Relaxed structures: Mg2GeSnO6

Biaxial strain was applied to Mg2GeSnO6 in the (100) plane. Positive strain is tensile. Indices refer to the conventional cell of the ordered crystal (Cc). The atoms and the rest of the lattice relaxed, so that the only stress is the imposed one.

Mg2GeSnO6 (Cc), +0.5% biaxial strain in the (100) plane, relaxed in r2SCAN (VASP):
{"group": "Cc", "cell": {"a": 10.905, "b": 9.151, "c": 5.578, "beta": 113.28}, "sites": [["Ge", "4a", 0.209, 0.4083, 0.1933], ["Mg", "4a", 0.4963, 0.2511, 0.2521], ["Mg", "4a", 0.4977, 0.4058, 0.7372], ["O", "4a", 0.0978, 0.0826, 0.6506], ["O", "4a", 0.1168, 0.2478, 0.1471], ["O", "4a", 0.1509, 0.454, 0.851], ["O", "4a", 0.3636, 0.0714, 0.1834], ["O", "4a", 0.3837, 0.4054, 0.3365], ["O", "4a", 0.3939, 0.2699, 0.8508], ["Sn", "4a", 0.2903, 0.0979, 0.7979]]}

Mg2GeSnO6 (Cc), +0.5% biaxial strain in the (100) plane, relaxed in PBE (VASP):
{"group": "Cc", "cell": {"a": 11.017, "b": 9.277, "c": 5.675, "beta": 113.26}, "sites": [["Ge", "4a", 0.2091, 0.4086, 0.1937], ["Mg", "4a", 0.4959, 0.2511, 0.2517], ["Mg", "4a", 0.498, 0.4032, 0.7367], ["O", "4a", 0.0975, 0.0825, 0.6487], ["O", "4a", 0.1155, 0.2495, 0.142], ["O", "4a", 0.1514, 0.4557, 0.8541], ["O", "4a", 0.3632, 0.0703, 0.181], ["O", "4a", 0.3838, 0.4045, 0.3386], ["O", "4a", 0.3954, 0.2677, 0.8545], ["Sn", "4a", 0.2903, 0.0971, 0.799]]}

Mg2GeSnO6 (Cc), +1% biaxial strain in the (100) plane, relaxed in r2SCAN (VASP):
{"group": "Cc", "cell": {"a": 10.879, "b": 9.196, "c": 5.605, "beta": 113.36}, "sites": [["Ge", "4a", 0.2083, 0.4087, 0.1931], ["Mg", "4a", 0.496, 0.2524, 0.2518], ["Mg", "4a", 0.4977, 0.4052, 0.737], ["O", "4a", 0.0981, 0.0821, 0.6502], ["O", "4a", 0.1162, 0.2485, 0.1449], ["O", "4a", 0.1507, 0.4556, 0.853], ["O", "4a", 0.3639, 0.0713, 0.1827], ["O", "4a", 0.3836, 0.4056, 0.3369], ["O", "4a", 0.3941, 0.2694, 0.8516], ["Sn", "4a", 0.2913, 0.0971, 0.7988]]}

Mg2GeSnO6 (Cc), +1% biaxial strain in the (100) plane, relaxed in PBE (VASP):
{"group": "Cc", "cell": {"a": 10.993, "b": 9.323, "c": 5.704, "beta": 113.39}, "sites": [["Ge", "4a", 0.2084, 0.409, 0.1935], ["Mg", "4a", 0.4956, 0.2524, 0.2515], ["Mg", "4a", 0.4981, 0.4025, 0.7366], ["O", "4a", 0.0978, 0.082, 0.6485], ["O", "4a", 0.1149, 0.2502, 0.1401], ["O", "4a", 0.1511, 0.4571, 0.8558], ["O", "4a", 0.3635, 0.0702, 0.1801], ["O", "4a", 0.3837, 0.4046, 0.3389], ["O", "4a", 0.3957, 0.2672, 0.8553], ["Sn", "4a", 0.2913, 0.0964, 0.7996]]}

Mg2GeSnO6 (Cc), +1.5% biaxial strain in the (100) plane, relaxed in r2SCAN (VASP):
{"group": "Cc", "cell": {"a": 10.849, "b": 9.242, "c": 5.633, "beta": 113.43}, "sites": [["Ge", "4a", 0.2077, 0.409, 0.193], ["Mg", "4a", 0.4957, 0.2537, 0.2514], ["Mg", "4a", 0.4978, 0.4047, 0.7367], ["O", "4a", 0.0983, 0.0817, 0.6499], ["O", "4a", 0.1156, 0.249, 0.1427], ["O", "4a", 0.1503, 0.4574, 0.8553], ["O", "4a", 0.3642, 0.0712, 0.1818], ["O", "4a", 0.3836, 0.4058, 0.3372], ["O", "4a", 0.3945, 0.2689, 0.8524], ["Sn", "4a", 0.2923, 0.0964, 0.7996]]}

Mg2GeSnO6 (Cc), +1.5% biaxial strain in the (100) plane, relaxed in PBE (VASP):
{"group": "Cc", "cell": {"a": 10.97, "b": 9.369, "c": 5.732, "beta": 113.51}, "sites": [["Ge", "4a", 0.2077, 0.4094, 0.1935], ["Mg", "4a", 0.4952, 0.2537, 0.2511], ["Mg", "4a", 0.4982, 0.4018, 0.7364], ["O", "4a", 0.098, 0.0815, 0.6482], ["O", "4a", 0.1143, 0.2509, 0.1382], ["O", "4a", 0.1508, 0.4587, 0.858], ["O", "4a", 0.3638, 0.07, 0.1791], ["O", "4a", 0.3836, 0.4047, 0.3394], ["O", "4a", 0.396, 0.2667, 0.8561], ["Sn", "4a", 0.2923, 0.0957, 0.8001]]}

Mg2GeSnO6 (Cc), +1.5% biaxial strain in the (100) plane, other dimensions held, relaxed in r2SCAN (VASP):
{"group": "Cc", "cell": {"a": 10.962, "b": 9.242, "c": 5.633, "beta": 113.52}, "sites": [["Ge", "4a", 0.2087, 0.4087, 0.1933], ["Mg", "4a", 0.4952, 0.2532, 0.2513], ["Mg", "4a", 0.498, 0.4033, 0.7369], ["O", "4a", 0.0982, 0.0821, 0.65], ["O", "4a", 0.1158, 0.2496, 0.1424], ["O", "4a", 0.152, 0.4574, 0.8556], ["O", "4a", 0.3631, 0.0703, 0.1814], ["O", "4a", 0.3832, 0.4046, 0.3376], ["O", "4a", 0.3949, 0.2677, 0.8526], ["Sn", "4a", 0.2909, 0.0968, 0.799]]}

Mg2GeSnO6 (Cc), +1.5% biaxial strain in the (100) plane, other dimensions held, relaxed in PBE (VASP):
{"group": "Cc", "cell": {"a": 11.069, "b": 9.369, "c": 5.732, "beta": 113.46}, "sites": [["Ge", "4a", 0.2087, 0.4089, 0.194], ["Mg", "4a", 0.4947, 0.2531, 0.2508], ["Mg", "4a", 0.4985, 0.4004, 0.7363], ["O", "4a", 0.098, 0.0821, 0.6478], ["O", "4a", 0.1144, 0.2513, 0.1373], ["O", "4a", 0.1524, 0.4591, 0.8589], ["O", "4a", 0.3627, 0.0691, 0.1785], ["O", "4a", 0.3833, 0.4033, 0.34], ["O", "4a", 0.3964, 0.2657, 0.8565], ["Sn", "4a", 0.2909, 0.0962, 0.7998]]}
